Relaxed structures: SnO

The amount of H in strained SnO was varied, by putting it in place of one O atom in cells of 40, 16 and 8 atoms. In each cell the atoms and the lattice normal to the strained plane relaxed.

H substituting for O in SnO (P4/nmm), under -0.75% of biaxial strain in the (001) plane, 5% H, relaxed in PBE+D3(BJ):
{"group": "I-4", "cell": {"a": 12.042, "c": 9.429}, "sites": [["H", "2c", 0, 0.5, 0.25], ["O", "2d", 0, 0.5, 0.75], ["O", "4e", 0, 0, 0.2508], ["O", "8g", 0.0964, 0.6937, 0.2516], ["O", "8g", 0.0968, 0.7016, 0.7516], ["O", "8g", 0.1013, 0.1993, 0.2581], ["O", "8g", 0.1054, 0.1988, 0.7513], ["Sn", "8g", 0.046, 0.8489, 0.6243], ["Sn", "8g", 0.048, 0.8487, 0.1263], ["Sn", "8g", 0.0517, 0.3474, 0.379], ["Sn", "8g", 0.0522, 0.3509, 0.8753], ["Sn", "8g", 0.248, 0.2487, 0.1266]]}

H substituting for O in SnO (P4/nmm), under -0.75% of biaxial strain in the (001) plane, 12.5% H, relaxed in PBE+D3(BJ):
{"group": "I-4m2", "cell": {"a": 7.616, "c": 9.445}, "sites": [["H", "2b", 0, 0, 0.5], ["O", "2a", 0, 0, 0], ["O", "4f", 0, 0.5, 0.5106], ["O", "8g", 0.2419, 0.2419, 0.5], ["Sn", "8i", 0, 0.2514, 0.6307], ["Sn", "8i", 0, 0.2546, 0.1232]]}

H substituting for O in SnO (P4/nmm), under -0.75% of biaxial strain in the (001) plane, 25% H, relaxed in PBE+D3(BJ):
{"group": "I-42m", "cell": {"a": 5.385, "c": 9.097}, "sites": [["H", "2a", 0, 0, 0], ["O", "2b", 0, 0, 0.5], ["O", "4c", 0, 0.5, 0], ["Sn", "8i", 0.2446, 0.2446, 0.3656]]}
